Relaxed structures: Y6ZnGeN8

One point defect at a time was put into Y6ZnGeN8: N vacancy (next to 1 Ge); Ge interstitial; Y interstitial. The perfect cell has 32 atoms. Its lattice was held, and the atoms relaxed.

A neutral N vacancy (next to 1 Ge) in Y6ZnGeN8 (P-42m), 32-atom cell, spin-polarized, relaxed in r2SCAN:
31
Lattice="5.1065 5.1065 0 -5.1065 5.1065 0 0 -5.1065 10.1006" pbc="T T T"
Y 2.544 2.563 0.014
Ge -0.003 5.109 0.03
N -1.158 1.158 1.025
N 1.125 3.982 1.099
N -1.132 6.238 1.115
Y -0.022 2.551 2.507
Y -2.512 5.06 2.52
Y 2.555 5.129 2.507
Y 0.046 7.618 2.52
N 1.272 1.215 3.711
N 3.892 3.834 3.711
N -1.215 3.89 3.821
N 1.216 6.322 3.821
Zn 0.01 -0.01 5.046
Y 2.567 2.539 5.02
Y -2.559 2.559 5.056
Zn -0.002 5.108 5.07
N 1.234 -1.234 6.318
N -1.233 1.233 6.292
N 3.844 1.262 6.339
N 1.282 3.824 6.335
Y -0.022 -2.525 7.596
Y -2.558 0.014 7.58
Y 2.525 0.022 7.596
Y -0.014 2.558 7.58
N -3.959 1.187 8.985
N -1.187 3.959 8.985
N -1.159 -1.103 9.076
N 1.103 1.159 9.076
Y -2.529 -2.578 10.099
Ge 0.015 5.091 10.086

A neutral N vacancy (next to 1 Ge) in Y6ZnGeN8 (P-42m), 32-atom cell, spin-polarized, relaxed in PBEsol (doubtful):
31
Lattice="5.0762 5.0762 0 -5.0762 5.0762 0 0 -5.0762 10.0303" pbc="T T T"
Y 2.535 2.541 0.012
Ge 0.002 5.074 0.025
N -1.16 1.16 1.033
N 1.13 3.946 1.096
N -1.126 6.202 1.107
Y -0.025 2.542 2.494
Y -2.498 5.048 2.513
Y 2.534 5.102 2.494
Y 0.029 7.574 2.513
N 1.252 1.21 3.7
N 3.866 3.824 3.7
N -1.212 3.877 3.794
N 1.199 6.288 3.794
Zn 0.006 -0.006 5.007
Y 2.555 2.521 4.986
Y -2.552 2.552 5.016
Zn -0.004 5.08 5.042
N -1.23 1.23 6.238
N 1.222 -1.222 6.274
N 3.829 1.247 6.294
N 1.268 3.808 6.276
Y -0.016 -2.52 7.545
Y -2.535 0.007 7.517
Y 2.52 0.016 7.545
Y -0.007 2.535 7.517
N -3.919 1.167 8.923
N -1.167 3.919 8.923
N -1.155 -1.115 8.998
N 1.115 1.155 8.998
Y 2.554 2.522 10.028
Ge 0.01 5.067 10.013

A neutral Ge interstitial in Y6ZnGeN8 (P-42m), 32-atom cell, relaxed in r2SCAN:
33
Lattice="5.1065 5.1065 0 -5.1065 5.1065 0 0 -5.1065 10.1006" pbc="T T T"
Ge -0.072 5.03 0.119
N -1.049 1.154 0.793
N 1.142 3.795 1.046
N -4.155 3.871 1.1
N -1.199 6.192 1.235
Y 2.791 4.966 2.093
Y -0.142 2.514 2.52
Y -2.694 5.039 2.473
Y 0.044 7.468 2.654
N -3.079 1.516 3.332
N 1.157 1.202 3.794
N 3.771 3.844 3.83
N -1.222 4.042 3.793
Zn 2.464 5.236 4.771
Zn 0.048 -0.031 5.087
Y 2.532 2.395 5.088
Y -2.558 2.852 5.156
Ge -0.558 5.009 5.357
N 1.136 4.158 5.844
N -1.388 1.201 6.203
N 0.991 -1.234 6.469
N 2.624 2.306 7.418
Y 0.076 2.581 7.393
Y -2.482 -0.236 7.576
Y -0.181 -2.649 7.715
Y 2.354 0.004 7.755
N -3.921 0.931 8.89
N -1.162 3.88 8.953
N 0.853 1.068 9.129
N -1.138 -1.147 9.194
Y -2.516 2.364 10.023
Y 2.419 2.497 9.964
Ge 0.009 4.994 9.989

A neutral Ge interstitial in Y6ZnGeN8 (P-42m), 32-atom cell, relaxed in PBEsol:
33
Lattice="5.0762 5.0762 0 -5.0762 5.0762 0 0 -5.0762 10.0303" pbc="T T T"
Ge -0.072 4.999 0.119
N -1.042 1.16 0.795
N 1.144 3.768 1.044
N -4.136 3.83 1.103
N -1.201 6.16 1.229
Y 2.785 4.932 2.083
Y -0.143 2.507 2.502
Y -2.69 5.012 2.453
Y 0.039 7.418 2.645
N -3.059 1.503 3.314
N 1.144 1.202 3.766
N 3.757 3.818 3.81
N -1.221 4.033 3.766
Zn 2.458 5.203 4.746
Zn 0.054 -0.028 5.049
Y 2.515 2.38 5.057
Y -2.547 2.836 5.118
Ge -0.553 4.999 5.328
N 1.131 4.125 5.816
N -1.377 1.2 6.156
N 0.982 -1.228 6.423
Y 0.077 2.564 7.341
N 2.603 2.294 7.371
Y -2.457 -0.238 7.524
Y -0.179 -2.652 7.646
Y 2.333 0.003 7.7
N -3.885 0.928 8.823
N -1.164 3.858 8.876
N 0.84 1.076 9.047
N -1.125 -1.163 9.118
Y -2.502 2.355 9.95
Y 2.404 2.479 9.897
Ge 0.01 4.961 9.917

A neutral Y interstitial in Y6ZnGeN8 (P-42m), 32-atom cell, spin-polarized, relaxed in PBEsol (doubtful):
33
Lattice="5.0762 5.0762 0 -5.0762 5.0762 0 0 -5.0762 10.0303" pbc="T T T"
Y 2.538 2.591 0
Y 2.538 7.413 0
Ge -0.029 10.059 0.028
N -1.147 6.121 0.919
N -3.94 3.788 0.987
N -1.163 0.982 1.145
N 1.167 3.975 1.097
Y -2.588 4.995 2.34
Y -0.068 7.528 2.264
Y 0.041 2.458 2.362
Y 2.57 4.968 2.572
N -1.268 3.731 3.589
N 1.176 1.105 3.694
N 3.872 3.669 3.844
N 1.167 6.398 3.804
Zn 0 -2.419 5.015
Zn 0 0.155 5.015
Y -2.338 2.429 5.006
Y 2.338 2.429 5.024
Y 0 4.906 5.015
N 1.204 -1.408 6.186
N 3.909 1.322 6.226
N -1.176 1.105 6.337
N 1.268 3.731 6.442
Y 2.507 -0.108 7.458
Y -2.489 -0.081 7.69
Y -0.041 2.458 7.669
Y 0.068 -2.625 7.766
N 1.163 0.982 8.885
N -1.167 3.975 8.934
N -1.136 -1.289 9.044
N -3.929 1.045 9.111
Ge 0.029 -0.094 10.002
